Magnetic moments of NaAgMnF6 (P42nm)

The starting structure is that of LiCuCoF6 (P42nm), with Co replaced by Mn, Cu replaced by Ag, and Li replaced by Na.

Method
VASP relaxed the atoms and the lattice in PBE+U, with PBE PAW potentials (F, Na_pv, Mn_pv, Ag), a 520 eV cutoff, Gaussian smearing of 0.05 eV, U = 3.9 eV on Mn d and 5×5×2 k-points along the computed cell's own vectors. r2SCAN was run once at that geometry, with no U, from the same starting spins. The spins are collinear and spin–orbit coupling is left out, so no moment has an orbital part. An atom's moment is the part within a sphere round it, so the atoms' moments needn't add up to the cell's. In a test, such moments on V to Ni lay typically 0.2 to 0.4 μB from measured ordered moments. In a test, a search of spin orders like the one below ended with antiparallel spins for three in four known antiferromagnets, and with parallel ones for seven in eight ferromagnets.

Computing times, on virtual CPUs of a shared Intel Xeon server
Method | k-points | Work | Runs | Total CPU time
PBE+U (VASP) | 5×5×2 | 1 cell of 18 atoms, relaxed | 3 | 44 min
r2SCAN (VASP) | 5×5×2 | 1 cell of 18 atoms, fixed geometry | 1 | 50 min
A total includes any relaxation, mostly from another method's geometry, and further runs for band edges, spin states, other properties or references, whose cells and meshes can differ.

The PBE+U formation energy is against the pure elements, each relaxed by the same method but with no U on Mn. It includes the fitted corrections of Wang et al. (2021) that the Materials Project uses: −0.462 eV for each F and −1.668 eV for each Mn. In a test on known compounds, such values lay typically 0.05 eV per atom from measured enthalpies, and over 0.18 in one case of ten. It doesn't show whether the crystal is stable against other compounds.

Structure
The crystal is tetragonal, P42nm (No. 102), with a = 5.096 Å, c = 10.158 Å. These and the sites are of the conventional cell, and the computed one has 18 atoms.

Element | Site | Position | Spin moment in PBE+U (μB) | Spin moment in r2SCAN (μB)
F | 4c | 0.1793, 0.8207, 0.2009 | −0.02 | 0.01
F | 4c | 0.1760, 0.8240, 0.4683 | −0.02 | 0.00
F | 4c | 0.2585, 0.2585, 0.3320 | −0.02 | 0.01
Na | 2a | 0, 0, 0.6697 | 0.00 | 0.00
Mn | 2a | 0, 0, 0.3335 | 3.15 | 2.94
Ag | 2a | 0, 0, 0.9945 | −0.11 | −0.06

Results
Net spin moment of the 18-atom cell: PBE+U gives 6.00 μB, r2SCAN gives 6.00 μB
Formation energy: PBE+U gives −2.433 eV/atom
Volume: PBE+U gives 14.65 Å³ per atom

In PBE+U the state given has parallel spins, and a gap at the computed k-points. Its spins started with sizes of 5 μB on Mn. The crystal was first relaxed from a start with parallel spins, and one other pattern of signs was then tried at that geometry. The first state is the one given. The other had antiparallel spins that cancel, and lay 3 meV per atom of Mn above it. So small a difference leaves the true order open. The relaxation kept the symmetry of the atoms and their starting spins. Any distortions of under 0.02 Å were then averaged out.